Relaxed structures: AlAs

Films of AlAs with (110) faces were cut to different thicknesses. Each has the bulk's composition, and bare surfaces. The in-plane lattice was held at the bulk's, and all atoms relaxed.

The (110) surface of AlAs (F-43m), 4.1 Å film, relaxed in PBE+D3(BJ) (Quantum ESPRESSO):
4
Lattice="5.6705 0 0 0 4.0097 0 0 0 15.0267" pbc="T T F"
As 1.649 0 6.248
Al 2.604 2.005 7.272
Al 5.439 0 7.754
As 4.484 2.005 8.778

The (110) surface of AlAs (F-43m), 4.1 Å film, relaxed in r2SCAN (VASP):
4
Lattice="5.6768 0 0 0 4.0141 0 0 0 15.0267" pbc="T T F"
As 1.648 0 6.3
Al 2.61 2.007 7.258
Al 5.448 0 7.768
As 4.486 2.007 8.727

The (110) surface of AlAs (F-43m), 6.1 Å film, relaxed in PBE+D3(BJ) (Quantum ESPRESSO):
6
Lattice="5.6705 0 0 0 4.0097 0 0 0 17.0533" pbc="T T F"
As 1.387 0 6.274
Al 2.615 2.005 6.913
Al 0.283 0 8.527
As 4.471 2.005 8.527
Al 2.615 2.005 10.141
As 1.387 0 10.779

The (110) surface of AlAs (F-43m), 8.1 Å film, relaxed in PBE+D3(BJ) (Quantum ESPRESSO):
8
Lattice="5.6705 0 0 0 4.0097 0 0 0 19.08" pbc="T T F"
As 1.391 0 6.258
Al 2.541 2.005 7.039
Al 0.17 0 8.399
As 4.403 2.005 8.602
As 1.568 0 10.478
Al 3.006 2.005 10.681
Al 5.376 0 12.041
As 4.226 2.005 12.822

The (110) surface of AlAs (F-43m), 10.1 Å film, relaxed in PBE+D3(BJ) (Quantum ESPRESSO):
10
Lattice="5.6705 0 0 0 4.0097 0 0 0 21.1066" pbc="T T F"
As 1.343 0 6.295
Al 2.514 2.005 7.019
Al 0.154 0 8.463
As 4.393 2.005 8.552
As 1.502 0 10.553
Al 2.952 2.005 10.553
Al 0.154 0 12.644
As 4.393 2.005 12.554
Al 2.514 2.005 14.088
As 1.343 0 14.812
